KHgSb (P63mc)

KHgSb was derived from KSnSb (P63mc) by replacing Sn by Hg.

Method
The geometry is from PBEsol (VASP, 450 eV cutoff) under symmetry constraints. Values from the machine-learned potential PET-OMAD-S and r2SCAN (VASP) follow a separate relaxation.

Computing times, on virtual CPUs of a shared server
Method | k-points | One run
PBEsol (VASP) | 6×6×2 | 55 s on 1 CPU
r2SCAN (VASP) | 6×6×2 | 2.2 min on 1 CPU
PET-OMAD-S | n/a | under 1 s on 1 CPU
One run is the wall time to compute the 6-atom cell from scratch, at fixed geometry with those k-points, plus any analysis of its bands, orbitals and charges, which differs between methods.

The cell's proportions changed by 24% as it relaxed. A machine-learned potential finds that this structure, once disturbed, distorts and gains at least 66 meV per atom.

Structure
Hexagonal, P63mc (No. 186), with a = 4.819 Å, c = 11.556 Å
K 2b (1/3, 2/3, 0.0230)
Hg 2a (0, 0, 0.2397)
Sb 2b (2/3, 1/3, 0.2218)

Stability
At 0 K, PBEsol finds a vibration that is very soft or unstable.

Properties
Property | PBEsol | PET-OMAD-S | r2SCAN
Formation energy (eV/atom) | −0.290 | −0.292 | −0.373
Volume per atom (Å³) | 38.73 | 38.21 | 39.66
Highest TO phonon at Γ (cm⁻¹) | 128 | 135 | 131

It has no band gap in PBEsol.

Experiment
A sample of this composition has been made, with a cell that fits P63/mmc (quoted by Ma et al., 2016).